Crystal record: Hf2Zr2C3S (Cmm2)

This crystal was modelled from Hf4C3O (Cmmm) by replacing O by S, then making a 2 + 2 superlattice of Hf and Zr (001) planes ({110} on the underlying cubic axes).

How was it computed?
We optimised the atoms and lattice with plane-wave r2SCAN in VASP, keeping the symmetry. For comparison we relaxed it with PBEsol (VASP) and the machine-learned potential SevenNet-0.

Computing times, on virtual CPUs of a shared AMD EPYC server
Method | k-points | One run
r2SCAN (VASP) | 5×5×4 | not given
r2SCAN (GPAW) | 5×5×4 | 24 min on 8 CPUs
PBEsol (VASP) | 5×5×4 | not given
mBEEF (VASP) | 5×5×4 | not given
SevenNet-0 | n/a | under 1 s on 1 CPU
One run is the wall time to compute the 16-atom cell from scratch, at fixed geometry with those k-points, plus any analysis of its bands, orbitals and charges, which differs between methods.

The formation energy's elemental references include diamond-cubic C and the S8 molecule. The density of states is a broadened average over interpolated bands, and can be 20% or more from the value at the Fermi level itself.

Where are the atoms?
The crystal is orthorhombic (Cmm2). Its primitive cell in extended XYZ format, in Å:
16
Lattice="5.9116 0.0004 0 -1.9147 5.5929 0 0 0 6.741" pbc="T T T"
C 1.998 2.797 1.714
C 1.998 2.797 5.029
C -0.957 2.796 6.71
C -0.957 2.796 3.399
C 2.956 0 6.71
C 2.956 0 3.399
S 0 0 1.716
S 0 0 5.027
Zr 2.888 4.042 0.001
Zr 1.109 1.552 0.001
Zr 0.129 4.133 1.684
Zr 3.868 1.461 1.684
Hf 2.88 4.03 3.371
Hf 1.117 1.563 3.371
Hf 0.132 4.13 5.055
Hf 3.864 1.463 5.055

What is known of its stability?
At 0 K, SevenNet-0 finds no imaginary vibration at the zone centre.

What does the calculation predict?
Property | r2SCAN | PBEsol | SevenNet-0
Formation energy (eV/atom) | −1.232 | −1.113 | −1.116
Volume per atom (Å³) | 13.93 | 13.60 | 13.92
Bulk modulus (GPa) | n/a | n/a | 226
Density of states within 0.4 eV of E_F (states/eV per atom) | 0.24 | 0.25 | n/a

It has no band gap in r2SCAN, and the states at the Fermi level are mainly Zr d and Hf d.